Relaxed structures: ZrHf5N6

In ZrHf5N6, a fraction x of the N atoms was replaced by C. Every composition used one cell of 12 atoms with 6 of these sites, and the atoms and the lattice relaxed.

ZrHf5N6 (C2/m), relaxed in SCAN (VASP):
{"group": "C2/m", "cell": {"a": 16.573, "b": 3.185, "c": 5.522, "beta": 109.41}, "sites": [["Hf", "2d", 0, 0.5, 0.5], ["Hf", "4i", 0.1659, 0.5, 0], ["Hf", "4i", 0.167, 0, 0.4999], ["N", "4i", 0.085, 0, 0.7454], ["N", "4i", 0.0865, 0.5, 0.2601], ["N", "4i", 0.2499, 0.5, 0.7514], ["Zr", "2a", 0, 0, 0]]}

ZrHf5N6 (C2/m), relaxed in PBEsol (SIESTA):
{"group": "C2/m", "cell": {"a": 16.597, "b": 3.191, "c": 5.531, "beta": 109.44}, "sites": [["Hf", "2d", 0, 0.5, 0.5], ["Hf", "4i", 0.166, 0.5, 0.9998], ["Hf", "4i", 0.167, 0, 0.4999], ["N", "4i", 0.0845, 0, 0.7462], ["N", "4i", 0.0857, 0.5, 0.2575], ["N", "4i", 0.25, 0, 0.2488], ["Zr", "2a", 0, 0, 0]]}

ZrHf5C2N4 (C2/m), relaxed in PBEsol (SIESTA):
{"group": "C2/m", "cell": {"a": 16.714, "b": 3.223, "c": 5.579, "beta": 109.49}, "sites": [["C", "4i", 0.0861, 0.5, 0.2564], ["Hf", "2d", 0, 0.5, 0.5], ["Hf", "4i", 0.1653, 0.5, 0.0007], ["Hf", "4i", 0.1661, 0, 0.4985], ["N", "4i", 0.0853, 0, 0.7482], ["N", "4i", 0.2491, 0, 0.2451], ["Zr", "2a", 0, 0, 0]]}

ZrHf5C3N3 (Cm), relaxed in PBE (VASP):
{"group": "Cm", "cell": {"a": 16.909, "b": 3.258, "c": 5.633, "beta": 109.45}, "sites": [["C", "2a", 0.0832, 0, 0.4214], ["C", "2a", 0.2498, 0, 0.2506], ["C", "2a", 0.416, 0, 0.0828], ["Hf", "2a", 0.0004, 0.5, 0.498], ["Hf", "2a", 0.1667, 0.5, 0.3331], ["Hf", "2a", 0.1669, 0, 0.8331], ["Hf", "2a", 0.3331, 0, 0.6672], ["Hf", "2a", 0.3332, 0.5, 0.1671], ["N", "2a", 0.0862, 0.5, 0.9144], ["N", "2a", 0.2502, 0.5, 0.7496], ["N", "2a", 0.4147, 0.5, 0.5806], ["Zr", "2a", 0.4996, 0.5, 0.002]]}

ZrHf5C3N3 (Cm), relaxed in SCAN (VASP):
{"group": "Cm", "cell": {"a": 16.786, "b": 3.233, "c": 5.593, "beta": 109.46}, "sites": [["C", "2a", "1/12", 0, 0.4223], ["C", "2a", 0.2497, 0, 0.2511], ["C", "2a", 0.4156, 0, 0.083], ["Hf", "2a", 0.0006, 0.5, 0.4967], ["Hf", "2a", 0.1669, 0.5, 0.3337], ["Hf", "2a", 0.1669, 0, 0.8334], ["Hf", "2a", 0.333, 0, 0.6674], ["Hf", "2a", 0.3332, 0.5, 0.1678], ["N", "2a", 0.0867, 0.5, 0.9141], ["N", "2a", 0.2502, 0.5, 0.7497], ["N", "2a", 0.4143, 0.5, 0.5797], ["Zr", "2a", 0.4996, 0.5, 0.0011]]}

ZrHf5C3N3 (Cm), relaxed in PBEsol (SIESTA):
{"group": "Cm", "cell": {"a": 16.792, "b": 3.235, "c": 5.595, "beta": 109.46}, "sites": [["C", "2a", 0.0832, 0, 0.4212], ["C", "2a", 0.2498, 0, 0.2506], ["C", "2a", 0.416, 0, 0.0827], ["Hf", "2a", 0.0003, 0.5, 0.4985], ["Hf", "2a", 0.1667, 0.5, 0.3333], ["Hf", "2a", 0.1669, 0, 0.8331], ["Hf", "2a", 0.3331, 0, 0.6673], ["Hf", "2a", 0.3332, 0.5, 0.1669], ["N", "2a", 0.086, 0.5, 0.9145], ["N", "2a", 0.2502, 0.5, 0.7497], ["N", "2a", 0.4148, 0.5, 0.5808], ["Zr", "2a", 0.4997, 0.5, 0.0016]]}

ZrHf5C5N (Cm), relaxed in PBEsol (SIESTA):
{"group": "Cm", "cell": {"a": 16.933, "b": 3.259, "c": 5.644, "beta": 109.46}, "sites": [["C", "2a", 0.0846, 0, 0.4212], ["C", "2a", 0.0857, 0.5, 0.9159], ["C", "2a", 0.2499, 0, 0.2502], ["C", "2a", 0.4148, 0.5, 0.5814], ["C", "2a", 0.4148, 0, 0.0815], ["Hf", "2a", 0.0002, 0.5, 0.5004], ["Hf", "2a", 0.166, 0, 0.8338], ["Hf", "2a", 0.1666, 0.5, 0.333], ["Hf", "2a", 0.3332, 0.5, 0.167], ["Hf", "2a", 0.3342, 0, 0.666], ["N", "2a", 0.2501, 0.5, 0.7497], ["Zr", "2a", 0.4998, 0.5, 0.9998]]}

ZrHf5C6 (C2/m), relaxed in SCAN (VASP):
{"group": "C2/m", "cell": {"a": 17.004, "b": 3.273, "c": 5.669, "beta": 109.44}, "sites": [["C", "4i", 0.084, 0, 0.7483], ["C", "4i", 0.0847, 0.5, 0.2539], ["C", "4i", 0.2498, 0, 0.2492], ["Hf", "2d", 0, 0.5, 0.5], ["Hf", "4i", 0.167, 0.5, 0], ["Hf", "4i", 0.1671, 0, 0.5007], ["Zr", "2a", 0, 0, 0]]}
